Relaxed structures: NbVO5

One point defect at a time was put into NbVO5: O vacancy (site 4 of 5); V vacancy. The perfect cell has 28 atoms. Its lattice was held, and the atoms relaxed.

A neutral O vacancy (site 4 of 5) in NbVO5 (Cc), 28-atom cell, spin-polarized, relaxed in PBE (VASP):
27
Lattice="6.218 -2.4204 0.0072 -1.3502 4.8409 5.4231 -1.3502 -4.8409 5.4231" pbc="T T T"
V 1.404 -1.222 1.302
O -0.247 -0.602 1.338
O 3.115 -2.063 2.039
O 0.729 -2.621 2.708
O 4.168 0.23 2.782
O 4.154 -4.443 2.966
O 1.682 -0.205 3.47
Nb 3.54 -1.287 4.007
V 0.828 1.187 4.048
V 0.737 -3.548 4.072
O -0.894 0.576 4.052
O 2.547 -2.904 4.721
O 2.479 2.178 4.8
O 0.118 -2.231 5.438
O 0.014 2.661 5.405
O 3.472 -0.293 5.538
O 1.136 -4.686 6.085
O 0.995 0.3 6.179
O 4.47 -3.124 6.602
Nb 2.672 -3.555 6.719
Nb 2.697 1.188 6.736
V -0.001 -1.24 6.787
O 1.853 -1.981 7.433
O -0.581 -2.648 8.108
O 0.29 -0.266 8.857
Nb 2.014 -1.28 9.186
O 3.767 -1.729 9.58

A neutral V vacancy in NbVO5 (Cc), 28-atom cell, spin-polarized, relaxed in PBE (VASP):
27
Lattice="6.218 -2.4204 0.0072 -1.3502 4.8409 5.4231 -1.3502 -4.8409 5.4231" pbc="T T T"
V 1.48 -1.248 1.145
O -0.262 -0.561 1.321
O 3.079 -2.05 1.943
O 0.746 -2.586 2.672
O 4.015 0.244 2.837
O 1.392 0.187 3.593
O 1.412 1.407 3.567
Nb 3.602 -1.421 3.892
V 0.801 -3.596 3.982
O 5.127 -2.15 4.091
O 2.527 2.164 4.699
O 2.386 -2.804 4.751
O -0.063 2.797 5.214
O 0.036 -2.091 5.382
O 3.379 -0.285 5.477
O 3.434 -5.098 5.558
O 0.932 -4.582 6.117
O 0.905 0.326 6.181
Nb 2.884 1.202 6.54
Nb 2.759 -3.6 6.725
V 0.139 -1.061 6.669
O -1.668 -0.671 6.888
O 1.627 -2.046 7.462
O 2.77 0.35 8.214
O 0.226 -0.208 8.809
Nb 2.191 -1.079 9.346
O -2.29 0.657 9.441
